Relaxed structures: Pd15CuIn4

One point defect at a time was put into Pd15CuIn4: Pd vacancy (site 3 of 6); Pd vacancy (site 5 of 6); In vacancy (site 2 of 2). The perfect cell has 40 atoms. Its lattice was held, and the atoms relaxed.

A neutral Pd vacancy (site 3 of 6) in Pd15CuIn4 (P4/mmm), 40-atom cell, relaxed in r2SCAN:
{"group": "I4mm", "cell": {"a": 5.641, "c": 39.257}, "sites": [["Cu", "4b", 0, 0.5, 0.0009], ["In", "4b", 0, 0.5, 0.0969], ["In", "4b", 0, 0.5, 0.1985], ["In", "4b", 0, 0.5, 0.3008], ["In", "4b", 0, 0.5, 0.4033], ["Pd", "2a", 0, 0, 0.0004], ["Pd", "2a", 0, 0, 0.1974], ["Pd", "2a", 0, 0, 0.3011], ["Pd", "2a", 0, 0, 0.4036], ["Pd", "2a", 0, 0, 0.5011], ["Pd", "2a", 0, 0, 0.596], ["Pd", "2a", 0, 0, 0.698], ["Pd", "2a", 0, 0, 0.801], ["Pd", "2a", 0, 0, 0.9041], ["Pd", "8c", 0.2463, 0.2463, 0.0475], ["Pd", "8c", 0.2486, 0.2486, 0.1462], ["Pd", "8c", 0.249, 0.249, 0.4543], ["Pd", "8c", 0.2498, 0.2498, 0.2495], ["Pd", "8c", 0.2498, 0.2498, 0.8524]]}

A neutral Pd vacancy (site 3 of 6) in Pd15CuIn4 (P4/mmm), 40-atom cell, relaxed in PBEsol:
{"group": "I4mm", "cell": {"a": 5.599, "c": 38.984}, "sites": [["Cu", "4b", 0, 0.5, 0.0008], ["In", "4b", 0, 0.5, 0.097], ["In", "4b", 0, 0.5, 0.1985], ["In", "4b", 0, 0.5, 0.3008], ["In", "4b", 0, 0.5, 0.4033], ["Pd", "2a", 0, 0, 0.0004], ["Pd", "2a", 0, 0, 0.1975], ["Pd", "2a", 0, 0, 0.3011], ["Pd", "2a", 0, 0, 0.4036], ["Pd", "2a", 0, 0, 0.501], ["Pd", "2a", 0, 0, 0.5961], ["Pd", "2a", 0, 0, 0.6981], ["Pd", "2a", 0, 0, 0.801], ["Pd", "2a", 0, 0, 0.904], ["Pd", "8c", 0.2466, 0.2466, 0.0473], ["Pd", "8c", 0.2487, 0.2487, 0.1464], ["Pd", "8c", 0.2491, 0.2491, 0.4544], ["Pd", "8c", 0.2498, 0.2498, 0.2495], ["Pd", "8c", 0.2498, 0.2498, 0.8524]]}

A neutral Pd vacancy (site 5 of 6) in Pd15CuIn4 (P4/mmm), 40-atom cell, relaxed in r2SCAN:
39
Lattice="-3.9889 3.9889 0 -3.9889 -3.9889 0 0 -3.9889 19.6284" pbc="T T T"
Cu -5.977 -1.994 0.032
Cu -2.001 -1.994 0.032
Pd -3.989 -3.861 0.09
Pd -3.989 -0.128 0.09
Pd -5.983 0 1.822
Pd -1.994 0 1.822
Pd -3.989 1.994 1.784
Pd -3.989 -3.968 3.725
In -5.952 -1.994 3.745
In -2.026 -1.994 3.745
Pd -3.989 -0.021 3.725
Pd -3.989 -1.994 5.748
Pd -5.983 0 5.735
Pd -1.994 0 5.735
Pd -3.989 1.994 5.751
Pd -3.989 -3.985 7.762
In -5.988 -1.994 7.786
In -1.99 -1.994 7.786
Pd -3.989 -0.004 7.762
Pd -3.989 -1.994 9.798
Pd -5.983 0 9.797
Pd -1.994 0 9.797
Pd -3.989 1.994 9.797
Pd -3.989 -3.995 11.829
In -5.984 -1.994 11.815
In -1.994 -1.994 11.815
Pd -3.989 0.006 11.829
Pd -3.989 -1.994 13.837
Pd -3.989 -5.983 13.867
Pd -5.983 -3.989 13.852
Pd -1.994 -3.989 13.852
Pd -3.989 -3.965 15.878
In -5.972 -1.994 15.854
In -2.006 -1.994 15.854
Pd -3.989 -0.024 15.878
Pd -3.989 -5.983 17.804
Pd -5.983 -3.989 17.871
Pd -1.994 -3.989 17.871
Pd -3.989 -1.994 17.926

A neutral Pd vacancy (site 5 of 6) in Pd15CuIn4 (P4/mmm), 40-atom cell, relaxed in PBEsol:
39
Lattice="-3.9591 3.9591 0 -3.9591 -3.9591 0 0 -3.9591 19.492" pbc="T T T"
Cu -5.929 -1.98 0.034
Cu -1.989 -1.98 0.034
Pd -3.959 -3.846 0.084
Pd -3.959 -0.113 0.084
Pd -5.939 0 1.805
Pd -1.98 0 1.805
Pd -3.959 1.98 1.771
Pd -3.959 -3.954 3.709
In -5.896 -1.98 3.715
In -2.022 -1.98 3.715
Pd -3.959 -0.005 3.709
Pd -3.959 -1.98 5.709
Pd -5.939 0 5.7
Pd -1.98 0 5.7
Pd -3.959 1.98 5.715
Pd -3.959 -3.955 7.71
In -5.943 -1.98 7.732
In -1.975 -1.98 7.732
Pd -3.959 -0.004 7.71
Pd -3.959 -1.98 9.729
Pd -5.939 0 9.731
Pd -1.98 0 9.731
Pd -3.959 1.98 9.731
Pd -3.959 -3.963 11.748
In -5.939 -1.98 11.733
In -1.979 -1.98 11.733
Pd -3.959 0.004 11.748
Pd -3.959 -1.98 13.742
Pd -3.959 -5.939 13.766
Pd -5.939 -3.959 13.753
Pd -1.98 -3.959 13.753
In -5.927 -1.98 15.743
In -1.991 -1.98 15.743
Pd -3.959 -3.942 15.763
Pd -3.959 -0.017 15.763
Pd -3.959 -5.939 17.691
Pd -5.939 -3.959 17.745
Pd -1.98 -3.959 17.745
Pd -3.959 -1.98 17.794

A neutral In vacancy (site 2 of 2) in Pd15CuIn4 (P4/mmm), 40-atom cell, relaxed in r2SCAN:
{"group": "I4mm", "cell": {"a": 5.641, "c": 39.257}, "sites": [["Cu", "2a", 0, 0, 0.0007], ["Cu", "2a", 0, 0, 0.5006], ["In", "2a", 0, 0, 0.0986], ["In", "2a", 0, 0, 0.2993], ["In", "2a", 0, 0, 0.4025], ["In", "2a", 0, 0, 0.5993], ["In", "2a", 0, 0, 0.699], ["In", "2a", 0, 0, 0.7986], ["In", "2a", 0, 0, 0.9024], ["Pd", "4b", 0, 0.5, 0.0007], ["Pd", "4b", 0, 0.5, 0.0982], ["Pd", "4b", 0, 0.5, 0.1986], ["Pd", "4b", 0, 0.5, 0.2996], ["Pd", "4b", 0, 0.5, 0.4029], ["Pd", "8c", 0.2477, 0.2477, 0.248], ["Pd", "8c", 0.2479, 0.2479, 0.1495], ["Pd", "8c", 0.2499, 0.2499, 0.5475], ["Pd", "8c", 0.2499, 0.2499, 0.8511], ["Pd", "8c", 0.25, 0.25, 0.4538]]}

A neutral In vacancy (site 2 of 2) in Pd15CuIn4 (P4/mmm), 40-atom cell, relaxed in PBEsol:
{"group": "I4mm", "cell": {"a": 5.599, "c": 38.984}, "sites": [["Cu", "2a", 0, 0, 0.0006], ["Cu", "2a", 0, 0, 0.5006], ["In", "2a", 0, 0, 0.0986], ["In", "2a", 0, 0, 0.2993], ["In", "2a", 0, 0, 0.4024], ["In", "2a", 0, 0, 0.5993], ["In", "2a", 0, 0, 0.699], ["In", "2a", 0, 0, 0.7986], ["In", "2a", 0, 0, 0.9024], ["Pd", "4b", 0, 0.5, 0.0007], ["Pd", "4b", 0, 0.5, 0.0983], ["Pd", "4b", 0, 0.5, 0.1987], ["Pd", "4b", 0, 0.5, 0.2995], ["Pd", "4b", 0, 0.5, 0.4028], ["Pd", "8c", 0.2474, 0.2474, 0.2479], ["Pd", "8c", 0.2475, 0.2475, 0.1497], ["Pd", "8c", 0.2498, 0.2498, 0.5474], ["Pd", "8c", 0.2499, 0.2499, 0.8511], ["Pd", "8c", 0.2499, 0.2499, 0.4539]]}
